Relaxed structures: ZnIn2Se4

In ZnIn2Se4, every In atom was replaced by Al, Sc, Ga or Bi. Each began in the structure of ZnIn2Se4, and the atoms and the lattice relaxed within its symmetry.

ZnIn2Se4 (R3m), relaxed in optB88-vdW (SIESTA):
{"group": "R3m", "cell": {"a": 4.126, "c": 39.319}, "sites": [["In", "3a", 0, 0, 0.5432], ["In", "3a", 0, 0, 0.7688], ["Se", "3a", 0, 0, 0.0669], ["Se", "3a", 0, 0, 0.4762], ["Se", "3a", 0, 0, 0.6478], ["Se", "3a", 0, 0, 0.9074], ["Zn", "3a", 0, 0, 0.9988]]}

ZnAl2Se4 (R3m), relaxed in r2SCAN+D3(BJ) (VASP):
{"group": "R3m", "cell": {"a": 3.825, "c": 37.458}, "sites": [["Al", "3a", 0, 0, 0.5401], ["Al", "3a", 0, 0, 0.7713], ["Se", "3a", 0, 0, 0.0719], ["Se", "3a", 0, 0, 0.4771], ["Se", "3a", 0, 0, 0.647], ["Se", "3a", 0, 0, 0.9], ["Zn", "3a", 0, 0, 0.0018]]}

ZnAl2Se4 (R3m), relaxed in rev-vdW-DF2 (VASP):
{"group": "R3m", "cell": {"a": 3.855, "c": 37.762}, "sites": [["Al", "3a", 0, 0, 0.5403], ["Al", "3a", 0, 0, 0.7714], ["Se", "3a", 0, 0, 0.0717], ["Se", "3a", 0, 0, 0.477], ["Se", "3a", 0, 0, 0.6461], ["Se", "3a", 0, 0, 0.9009], ["Zn", "3a", 0, 0, 0.0018]]}

ZnAl2Se4 (R3m), relaxed in optB88-vdW (SIESTA):
{"group": "R3m", "cell": {"a": 3.9, "c": 38.155}, "sites": [["Al", "3a", 0, 0, 0.2283], ["Al", "3a", 0, 0, 0.4595], ["Se", "3a", 0, 0, 0.0993], ["Se", "3a", 0, 0, 0.3545], ["Se", "3a", 0, 0, 0.5227], ["Se", "3a", 0, 0, 0.9281], ["Zn", "3a", 0, 0, 0.9985]]}

ZnSc2Se4 (R3m), relaxed in r2SCAN+D3(BJ) (VASP):
{"group": "R3m", "cell": {"a": 4.065, "c": 36.769}, "sites": [["Sc", "3a", 0, 0, 0.5474], ["Sc", "3a", 0, 0, 0.7697], ["Se", "3a", 0, 0, 0.0672], ["Se", "3a", 0, 0, 0.4775], ["Se", "3a", 0, 0, 0.6455], ["Se", "3a", 0, 0, 0.905], ["Zn", "3a", 0, 0, 0.997]]}

ZnSc2Se4 (R3m), relaxed in rev-vdW-DF2 (VASP):
{"group": "R3m", "cell": {"a": 4.066, "c": 37.178}, "sites": [["Sc", "3a", 0, 0, 0.2301], ["Sc", "3a", 0, 0, 0.4533], ["Se", "3a", 0, 0, 0.0948], ["Se", "3a", 0, 0, 0.3552], ["Se", "3a", 0, 0, 0.5225], ["Se", "3a", 0, 0, 0.9324], ["Zn", "3a", 0, 0, 0.0025]]}

ZnGa2Se4 (R3m), relaxed in r2SCAN+D3(BJ) (VASP):
{"group": "R3m", "cell": {"a": 3.849, "c": 37.701}, "sites": [["Ga", "3a", 0, 0, 0.54], ["Ga", "3a", 0, 0, 0.7709], ["Se", "3a", 0, 0, 0.0709], ["Se", "3a", 0, 0, 0.477], ["Se", "3a", 0, 0, 0.6475], ["Se", "3a", 0, 0, 0.901], ["Zn", "3a", 0, 0, 0.0019]]}

ZnGa2Se4 (R3m), relaxed in rev-vdW-DF2 (VASP):
{"group": "R3m", "cell": {"a": 3.887, "c": 38.009}, "sites": [["Ga", "3a", 0, 0, 0.5402], ["Ga", "3a", 0, 0, 0.771], ["Se", "3a", 0, 0, 0.0706], ["Se", "3a", 0, 0, 0.4768], ["Se", "3a", 0, 0, 0.6467], ["Se", "3a", 0, 0, 0.9018], ["Zn", "3a", 0, 0, 0.0021]]}

ZnGa2Se4 (R3m), relaxed in optB88-vdW (SIESTA):
{"group": "R3m", "cell": {"a": 3.946, "c": 38.449}, "sites": [["Ga", "3a", 0, 0, 0.5405], ["Ga", "3a", 0, 0, 0.771], ["Se", "3a", 0, 0, 0.0705], ["Se", "3a", 0, 0, 0.4771], ["Se", "3a", 0, 0, 0.6463], ["Se", "3a", 0, 0, 0.9021], ["Zn", "3a", 0, 0, 0.0018]]}

ZnBi2Se4 (R3m), unstable to distortion according to a learned potential, relaxed in rev-vdW-DF2 (VASP):
{"group": "R3m", "cell": {"a": 4.157, "c": 41.483}, "sites": [["Bi", "3a", 0, 0, 0.545], ["Bi", "3a", 0, 0, 0.7665], ["Se", "3a", 0, 0, 0.0605], ["Se", "3a", 0, 0, 0.4761], ["Se", "3a", 0, 0, 0.6483], ["Se", "3a", 0, 0, 0.9152], ["Zn", "3a", 0, 0, 0.9976]]}

ZnBi2Se4 (R3m), unstable to distortion according to a learned potential, relaxed in optB88-vdW (SIESTA):
{"group": "R3m", "cell": {"a": 4.222, "c": 41.727}, "sites": [["Bi", "3a", 0, 0, 0.5452], ["Bi", "3a", 0, 0, 0.7666], ["Se", "3a", 0, 0, 0.0606], ["Se", "3a", 0, 0, 0.4761], ["Se", "3a", 0, 0, 0.648], ["Se", "3a", 0, 0, 0.9155], ["Zn", "3a", 0, 0, 0.9972]]}

ZnSc2Se4 (R3m), held on the lattice of ZnIn2Se4, relaxed in r2SCAN+D3(BJ) (VASP):
{"group": "R3m", "cell": {"a": 4.039, "c": 38.795}, "sites": [["Sc", "3a", 0, 0, 0.2304], ["Sc", "3a", 0, 0, 0.4574], ["Se", "3a", 0, 0, 0.0972], ["Se", "3a", 0, 0, 0.3508], ["Se", "3a", 0, 0, 0.5231], ["Se", "3a", 0, 0, 0.9312], ["Zn", "3a", 0, 0, 0.0007]]}

ZnSc2Se4 (R3m), held on the lattice of ZnIn2Se4, relaxed in rev-vdW-DF2 (VASP):
{"group": "R3m", "cell": {"a": 4.074, "c": 39.052}, "sites": [["Sc", "3a", 0, 0, 0.5425], ["Sc", "3a", 0, 0, 0.77], ["Se", "3a", 0, 0, 0.0696], ["Se", "3a", 0, 0, 0.4769], ["Se", "3a", 0, 0, 0.6485], ["Se", "3a", 0, 0, 0.9024], ["Zn", "3a", 0, 0, 0.9993]]}

ZnSc2Se4 (R3m), held on the lattice of ZnIn2Se4, relaxed in optB88-vdW (SIESTA):
{"group": "R3m", "cell": {"a": 4.126, "c": 39.323}, "sites": [["Sc", "3a", 0, 0, 0.5428], ["Sc", "3a", 0, 0, 0.7704], ["Se", "3a", 0, 0, 0.0704], ["Se", "3a", 0, 0, 0.4773], ["Se", "3a", 0, 0, 0.6477], ["Se", "3a", 0, 0, 0.9012], ["Zn", "3a", 0, 0, 0.9994]]}
